Relaxed structures: Mn2AlB2

In Mn2AlB2, every Mn atom was replaced by V or Ni. Each began in the structure of Mn2AlB2, and the atoms and the lattice relaxed within its symmetry.

V2AlB2 (Cmmm), held on the lattice of Mn2AlB2, spin-polarized, relaxed in PBEsol (VASP):
{"group": "Cmmm", "cell": {"a": 2.872, "b": 10.998, "c": 2.797}, "sites": [["Al", "2c", 0, 0.5, 0.5], ["B", "4j", 0, 0.2927, 0.5], ["V", "4i", 0, 0.1436, 0]]}
